Computed properties of Ga6N3P2As (Pmm2)

This crystal was built from In6N3P2As (Pmm2; itself made from InP by substitution) by replacing In by Ga.

We optimised the atoms and lattice with plane-wave r2SCAN in VASP, keeping the symmetry. For comparison we relaxed it with PBEsol (VASP) and the machine-learned potential MACE-MPA-0.

Computing times, on virtual CPUs of a shared AMD EPYC server
Method | k-points | One run
r2SCAN (VASP) | 9×6×3 | 3.5 min on 6 CPUs
PBEsol (VASP) | 9×6×3 | 4.1 min on 2 CPUs
r2SCAN+D4 (VASP) | 9×6×3 | 9.4 min on 4 CPUs
MS-PBEl (VASP) | 9×6×3 | 2.7 min on 8 CPUs
HSE06 (VASP) | 10×8×4 | 4.8 h on 16 CPUs
MACE-MPA-0 | n/a | under 1 s on 1 CPU
One run is the wall time to compute the 12-atom cell from scratch, at fixed geometry with those k-points, plus any analysis of its bands, orbitals and charges, which differs between methods. HSE06 (VASP) takes its exact exchange from every second k-point along each axis.

An atom moved by 1.4 Å as the cell relaxed, so its bonds may not be those that it was built with. The cell's proportions changed by 93% as it relaxed. The formation energy's elemental references include orthorhombic P. Optical values are for the mean permittivity over polarisations, from direct transitions, broadened by 0.1 eV or more, and lack excitons, local fields and phonons. They have a k-mesh of their own (18×12×6), which can leave them a few per cent off. In tests on transparent crystals, the index at 589 nm was typically 11% too high in PBEsol and 6% too high in r2SCAN. In tests on known crystals, the index and extinction at 193 nm were typically 0.1 off, and at times 0.6.

data_Ga6N3P2As
_symmetry_space_group_name_H-M 'Pmm2'
_symmetry_Int_Tables_number 25
_cell_length_a 3.573
_cell_length_b 3.575
_cell_length_c 14.784
_cell_angle_alpha 90
_cell_angle_beta 90
_cell_angle_gamma 90
loop_
_atom_site_label
_atom_site_fract_x
_atom_site_fract_y
_atom_site_fract_z
N1 0 0.5 0.2791
N2 0.5 0 0.8192
N3 0 0.5 0.9474
P1 0.5 0 0.1133
P2 0.5 0 0.4452
As1 0 0.5 0.6458
Ga1 0 0 0.0163
Ga2 0 0 0.3475
Ga3 0.5 0.5 0.5419
Ga4 0 0 0.7505
Ga5 0.5 0.5 0.8834
Ga6 0.5 0.5 0.2104

Property | r2SCAN | PBEsol | MACE-MPA-0
Formation energy (eV/atom) | −0.335 | −0.262 | −0.246
Volume per atom (Å³) | 15.74 | 15.64 | 16.32
Reflectance at 589 nm (%) | 26.6 | 30.2 | n/a
Refractive index at 589 nm | 3.11 | 3.40 | n/a
Extinction coefficient at 193 nm | 2.51 | 2.58 | n/a

It has no band gap in r2SCAN, and the states at the Fermi level are mainly As p and Ga p.

At 0 K, MACE-MPA-0 finds no imaginary vibration in a supercell of 48 atoms.